Relaxed structures: NbSSe

Sheets with different numbers of (0001) layers were taken from layered NbSSe, stacked as in the bulk. Indices refer to the conventional cell of the ordered crystal (R3m). Each sheet stands free in vacuum, and its atoms and in-plane lattice relaxed.

NbSSe (R3m), relaxed in r2SCAN+rVV10 (VASP):
{"group": "R3m", "cell": {"a": 3.413, "c": 18.751}, "sites": [["Nb", "3a", 0, 0, 0.3287], ["S", "3a", 0, 0, 0.5818], ["Se", "3a", 0, 0, 0.7539]]}

A sheet of NbSSe (R3m), 1 layer, relaxed in r2SCAN+rVV10 (VASP):
3
Lattice="3.4162 0 0 -1.7081 2.9585 0 0 0 16.2441" pbc="T T F"
Se 0 1.972 6.512
Nb 1.708 0.986 8.233
S 0 1.972 9.736

A sheet of NbSSe (R3m), 2 layers, relaxed in r2SCAN+rVV10 (VASP):
6
Lattice="3.4144 0 0 -1.7072 2.957 0 0 0 22.2835" pbc="T T F"
Se 0 1.971 6.396
Nb 1.707 0.986 8.12
S 0 1.971 9.623
Se 0 0 12.666
Nb 0 1.971 14.386
S 0 0 15.891
